Relaxed structures: CuGeO3

The amount of Se in CuGeO3 was varied, by putting it in place of one Ge atom in cells of 40 and 20 atoms. In each cell the atoms and the lattice relaxed.

Se substituting for Ge in CuGeO3 (Pmma), 12.5% Se, spin-polarized, not the ground state, relaxed in r2SCAN+rVV10:
{"group": "Amm2", "cell": {"a": 8.221, "b": 12.001, "c": 9.537}, "sites": [["Cu", "8f", 0.2524, 0.1253, 0.3822], ["Cu", "8f", 0.2554, 0.1266, 0.8744], ["Ge", "2a", 0, 0, 0.0858], ["Ge", "2a", 0, 0, 0.5968], ["Ge", "2b", 0.5, 0, 0.1654], ["Ge", "4d", 0, 0.2488, 0.0947], ["Ge", "4e", 0.5, 0.2412, 0.1601], ["O", "4c", 0.173, 0, 0.9776], ["O", "4c", 0.1743, 0, 0.4936], ["O", "4c", 0.3262, 0, 0.2698], ["O", "4c", 0.3438, 0, 0.7558], ["O", "4d", 0, 0.122, 0.192], ["O", "4d", 0, 0.126, 0.6977], ["O", "4e", 0.5, 0.118, 0.0569], ["O", "4e", 0.5, 0.1523, 0.5401], ["O", "8f", 0.172, 0.2484, 0.9884], ["O", "8f", 0.3265, 0.2473, 0.266], ["Se", "2b", 0.5, 0, 0.6311]]}

Se substituting for Ge in CuGeO3 (Pmma), 12.5% Se, spin-polarized, not the ground state, relaxed in rVV10:
{"group": "Amm2", "cell": {"a": 8.328, "b": 12.217, "c": 9.787}, "sites": [["Cu", "8f", 0.2518, 0.1254, 0.3805], ["Cu", "8f", 0.2541, 0.1264, 0.8752], ["Ge", "2a", 0, 0, 0.0858], ["Ge", "2a", 0, 0, 0.594], ["Ge", "2b", 0.5, 0, 0.1659], ["Ge", "4d", 0, 0.2491, 0.0929], ["Ge", "4e", 0.5, 0.2424, 0.1604], ["O", "4c", 0.1754, 0, 0.9797], ["O", "4c", 0.1774, 0, 0.4928], ["O", "4c", 0.3236, 0, 0.2688], ["O", "4c", 0.3399, 0, 0.7597], ["O", "4d", 0, 0.1226, 0.1911], ["O", "4d", 0, 0.1256, 0.6956], ["O", "4e", 0.5, 0.1186, 0.0587], ["O", "4e", 0.5, 0.1502, 0.5411], ["O", "8f", 0.1747, 0.249, 0.9884], ["O", "8f", 0.3237, 0.248, 0.2649], ["Se", "2b", 0.5, 0, 0.6373]]}

Se substituting for Ge in CuGeO3 (Pmma), 25% Se, spin-polarized, not the ground state, relaxed in r2SCAN+rVV10 (doubtful):
20
Lattice="0 3.2119 -5.0191 0 -2.7574 -4.7327 -8.1783 0 0" pbc="T T T"
O -2.059 0.224 -7.927
Ge -2.059 1.766 -7.038
Ge -2.059 -1.24 -6.892
O -3.507 1.773 -6.059
O -0.611 1.773 -6.059
O -6.148 -0.1 -6.021
O -3.473 -1.249 -5.869
O -0.645 -1.249 -5.869
Cu -8.032 0.317 -5
Cu -4.264 0.317 -5
Cu -4.104 -2.708 -4.735
Cu -0.013 -2.708 -4.735
O -7.526 -1.144 -3.767
O -4.77 -1.144 -3.767
O -7.536 1.824 -3.829
O -4.76 1.824 -3.829
O -2.059 -0.012 -3.071
Se -6.148 -1.386 -2.785
Ge -6.148 1.726 -2.726
O -6.148 0.087 -1.905

Se substituting for Ge in CuGeO3 (Pmma), 25% Se, spin-polarized, not the ground state, relaxed in rVV10:
20
Lattice="0 3.2778 -5.0911 0 -2.8368 -4.8151 -8.293 0 0" pbc="T T T"
O -2.088 0.222 -8.055
Ge -2.088 1.798 -7.142
Ge -2.088 -1.282 -7.006
O -6.234 -0.073 -6.167
O -3.576 1.803 -6.154
O -0.6 1.803 -6.154
O -3.539 -1.295 -5.971
O -0.637 -1.295 -5.971
Cu -8.155 0.3 -5.073
Cu -4.313 0.3 -5.073
Cu -4.158 -2.791 -4.815
Cu -0.017 -2.791 -4.815
O -7.668 1.836 -3.884
O -4.801 1.836 -3.884
O -7.643 -1.194 -3.826
O -4.825 -1.194 -3.826
O -2.088 -0.009 -3.123
Se -6.234 -1.414 -2.8
Ge -6.234 1.748 -2.78
O -6.234 0.105 -1.908
